Relaxed structures: MnCr2O4

In MnCr2O4, one Cr atom in 8 was replaced by Pd or Sn. All runs used one cell of 28 atoms, in which the atoms and the lattice relaxed.

MnCr2O4 (I41md), spin-polarized, relaxed in LDA (VASP):
{"group": "I4_1md", "cell": {"a": 5.875, "c": 8.026}, "sites": [["Cr", "8b", 0, 0.2483, 0.1241], ["Mn", "4a", 0, 0, 0.5007], ["O", "8b", 0, 0.2209, 0.8813], ["O", "8b", 0, 0.2781, 0.3693]]}

Pd substituting for Cr in MnCr2O4 (I41md), 1 in 8, spin-polarized, relaxed in LDA (VASP):
28
Lattice="-0.0387 4.112 -4.1615 0.128 4.1594 4.2092 8.0914 0.0886 0.1661" pbc="T T T"
Mn 3.97 4.18 -4.029
O 5.05 3.021 -2.893
O 3.056 5.357 -2.807
Mn 1.993 2.187 -1.996
O 7.022 3.024 -1.08
Cr 5.06 3.157 -0.92
Cr 3.108 5.254 -0.856
O 3.115 3.274 -0.787
O 5.09 5.111 -0.786
O 1.228 5.323 -0.832
Mn 0.053 4.023 -0.054
O 0.985 7.278 0.944
O 7.054 0.929 0.951
O 5.088 3.266 1.043
Pd 1.022 1.033 1.052
O 3.194 5.143 1.1
O 1.172 3.073 1.229
Cr 3.12 3.179 1.201
Cr 5.127 5.218 1.173
Cr 7.12 7.252 1.162
O 7.081 5.306 1.257
Mn 6.178 2.116 2.179
O 0.99 5.074 3.036
O 5.192 5.348 3.141
Cr 1.104 3.139 3.169
O 3.091 3.102 3.153
Cr 7.147 5.218 3.202
O 7.221 3.251 3.356

Sn substituting for Cr in MnCr2O4 (I41md), 1 in 8, spin-polarized, relaxed in LDA (VASP):
28
Lattice="0 4.1519 -4.1519 0.1179 4.2311 4.2311 8.1417 0.1175 0.1175" pbc="T T T"
Mn 2.116 2.181 -1.971
O 7.073 3.071 -1.081
O 1.18 5.371 -1.018
Cr 5.111 3.218 -0.934
Cr 3.171 5.334 -0.883
O 3.162 3.352 -0.8
O 5.123 5.185 -0.796
Mn 8.128 4.238 0.087
O 7.115 0.983 0.983
O 5.123 3.356 1.033
O 1.037 7.378 0.997
Sn 1.046 1.065 1.065
O 3.217 5.222 1.07
O 1.18 3.134 1.219
Cr 3.171 3.269 1.182
Cr 5.167 5.315 1.163
Cr 7.169 7.365 1.179
O 3.123 1.274 1.274
O 7.136 5.421 1.269
O 5.237 7.287 1.316
Mn 6.161 2.219 2.219
O 3.09 3.144 3.144
O 5.237 5.468 3.135
Cr 1.099 3.188 3.188
O 1.037 5.149 3.226
Cr 7.169 5.33 3.214
O 7.275 3.357 3.357
Mn 4.207 4.277 4.277
